Relaxed structures: NbPt4Pd2

The outermost plane of Pd on both faces of a (110) film of NbPt4Pd2 was replaced by Ni, Zn or Au. The film has 21 atoms in its cell. They relaxed, at the in-plane lattice that an earlier step gave it.

A (110) film of NbPt4Pd2, about 11 Å thick (on the ordered crystal's own axes), relaxed in PBEsol:
21
Lattice="6.2221 0.0001 0 -0.6383 4.7598 0 0 0 23.1972" pbc="T T F"
Pt 1.833 0.332 6.707
Pd 5.062 3.714 7.062
Pt 2.469 2.801 7.487
Nb 0.093 1.585 8.078
Pt 3.862 0.532 8.404
Pd 0.601 4.055 9.12
Pt 4.357 2.963 9.564
Pt 1.86 1.836 10.066
Pd 5.63 0.721 10.556
Pt 2.457 4.341 11.101
Nb 0 3.2 11.599
Pt 3.765 2.06 12.096
Pd 1.231 0.92 12.641
Pt 4.362 4.565 13.131
Pt 1.865 3.437 13.633
Pd 5.622 2.345 14.077
Pt 2.998 1.108 14.794
Nb 0.546 0.056 15.119
Pt 3.753 3.6 15.71
Pd 1.16 2.687 16.135
Pt 5.028 1.309 16.49

A (110) film of NbPt4Pd2, about 11 Å thick (on the ordered crystal's own axes), with Ni for the outermost Pd, relaxed in PBEsol:
21
Lattice="6.2221 0.0001 0 -0.6383 4.7598 0 0 0 22.7839" pbc="T T F"
Pt 1.743 0.295 6.508
Ni 5.052 3.861 7.088
Pt 2.496 2.787 7.278
Nb 0.066 1.616 7.877
Pt 3.853 0.523 8.155
Pd 0.612 4.059 8.925
Pt 4.352 2.963 9.338
Pt 1.861 1.841 9.864
Pd 5.627 0.721 10.346
Pt 2.46 4.343 10.895
Nb 0 3.2 11.392
Pt 3.762 2.058 11.889
Pd 1.233 0.92 12.438
Pt 4.361 4.56 12.92
Pt 1.87 3.437 13.446
Pd 5.61 2.342 13.858
Pt 3.007 1.118 14.628
Nb 0.572 0.025 14.907
Pt 3.726 3.613 15.506
Ni 1.17 2.54 15.696
Pt 5.118 1.346 16.276

A (110) film of NbPt4Pd2, about 11 Å thick (on the ordered crystal's own axes), with Zn for the outermost Pd, relaxed in PBEsol:
21
Lattice="6.2221 0.0001 0 -0.6383 4.7598 0 0 0 22.7839" pbc="T T F"
Pt 1.656 0.272 6.497
Zn 4.898 3.922 6.797
Pt 2.452 2.76 7.261
Nb 0.096 1.628 7.969
Pt 3.836 0.495 8.143
Pd 0.571 4.065 8.913
Pt 4.344 2.952 9.258
Pt 1.869 1.843 9.871
Pd 5.612 0.725 10.364
Pt 2.462 4.335 10.896
Nb 0 3.2 11.392
Pt 3.76 2.065 11.888
Pd 1.248 0.916 12.42
Pt 4.353 4.558 12.913
Pt 1.878 3.448 13.526
Pd 5.651 2.335 13.871
Pt 3.024 1.146 14.641
Nb 0.543 0.013 14.815
Pt 3.77 3.64 15.523
Zn 1.324 2.478 15.987
Pt 5.205 1.369 16.287

A (110) film of NbPt4Pd2, about 11 Å thick (on the ordered crystal's own axes), with Au for the outermost Pd, relaxed in PBEsol:
21
Lattice="6.2221 0.0001 0 -0.6383 4.7598 0 0 0 22.7839" pbc="T T F"
Pt 1.82 0.318 6.499
Au 5.01 3.758 6.733
Pt 2.476 2.784 7.287
Nb 0.1 1.576 7.895
Pt 3.842 0.521 8.213
Pd 0.579 4.046 8.903
Pt 4.349 2.952 9.359
Pt 1.86 1.834 9.861
Pd 5.632 0.72 10.352
Pt 2.456 4.342 10.886
Nb 0 3.2 11.392
Pt 3.766 2.058 11.898
Pd 1.228 0.921 12.432
Pt 4.362 4.566 12.923
Pt 1.873 3.449 13.425
Pd 5.644 2.355 13.881
Pt 3.018 1.12 14.571
Nb 0.539 0.065 14.889
Pt 3.746 3.616 15.496
Au 1.212 2.643 16.05
Pt 5.04 1.322 16.285
